Cubic VCd3 from first principles

This crystal was built from NbIr3 (Pm-3m) by replacing Ir by Cd, then replacing Nb by V.

How was it computed?
VASP relaxed the cell in r2SCAN, with PBE PAW potentials (V_sv, Cd), a 500 eV cutoff, Gaussian smearing of 0.1 eV. That geometry also served for the hybrid HSE06 (VASP). A copy was also relaxed with PBEsol (VASP) and the machine-learned potential MACE-MPA-0.

Computing times, on virtual CPUs of a shared Intel Xeon server
Method | k-points | One run
r2SCAN (VASP) | 9×9×9 | not given
PBEsol (VASP) | 9×9×9 | not given
r2SCAN+SOC (VASP) | 9×9×9 | not given
LAK (VASP) | 9×9×9 | not given
MS0 (VASP) | 9×9×9 | not given
HSE06 (VASP) | 8×8×8 | not given
MACE-MPA-0 | n/a | under 1 s on 1 CPU
PBEsol+DMFT (w2dynamics) | 16×16×16 | 4.5 min on 8 CPUs
One run is the wall time to compute the 4-atom cell from scratch, at fixed geometry with those k-points, plus any analysis of its bands, orbitals and charges, which differs between methods. HSE06 (VASP) takes its exact exchange from every second k-point along each axis. DMFT's k-points and times are for primitive cells, which can have fewer atoms, and one run covers its bands and all the iterations of its loop.

r2SCAN tends to overstate a metal's moments. HSE06 tends to make a metal's bands too wide and its moments too large, so a GGA is often nearer to measurement. The density of states is a broadened average over interpolated bands, and can be 20% or more from the value at the Fermi level itself. The spins were started parallel, and another order may lie lower.

Where are the atoms?
The crystal is cubic (Pm-3m). Its primitive cell in extended XYZ format, in Å:
4
Lattice="4.2905 0 0 0 4.2905 0 0 0 4.2905" pbc="T T T"
V 0 0 0
Cd 0 2.145 2.145
Cd 2.145 0 2.145
Cd 2.145 2.145 0

What does the calculation predict?
Property | r2SCAN | HSE06 | PBEsol | MACE-MPA-0
Formation energy (eV/atom) | 0.162 | n/a | 0.254 | 0.245
Spin moment per atom (μB) | 0.76 | 0.86 | 0.64 | n/a
Volume per atom (Å³) | 19.75 | n/a | 18.83 | 19.80
Bulk modulus (GPa) | 72 | n/a | 63 | 62
Density of states at E_F (states/eV per atom) | 0.64 | 0.38 | 1.01 | n/a
Shear modulus (GPa) | 26 | n/a | 24 | 24

It has no band gap in r2SCAN, and the states at the Fermi level are mainly V d. It has none in HSE06 either. LAK in the program VASP disagrees on the volume per atom, giving 21.60 Å³. LDA in the program Quantum ESPRESSO disagrees on the spin moment per atom, giving 0.38 μB. Dynamical mean-field theory (PBEsol+DMFT in w2dynamics; U = 4.9 eV and J = 0.64 eV on V d) describes the paramagnet at 600 K. Such results depend on U and J. The paramagnet is a bad metal, in which d electrons of V scatter too strongly to form quasiparticles, so it has no mass enhancement. It has unscreened d moments of up to 3.9 μB.

What is known of its stability?
At 0 K, PBEsol finds no imaginary vibration at the zone centre. In r2SCAN it is unstable against its elements.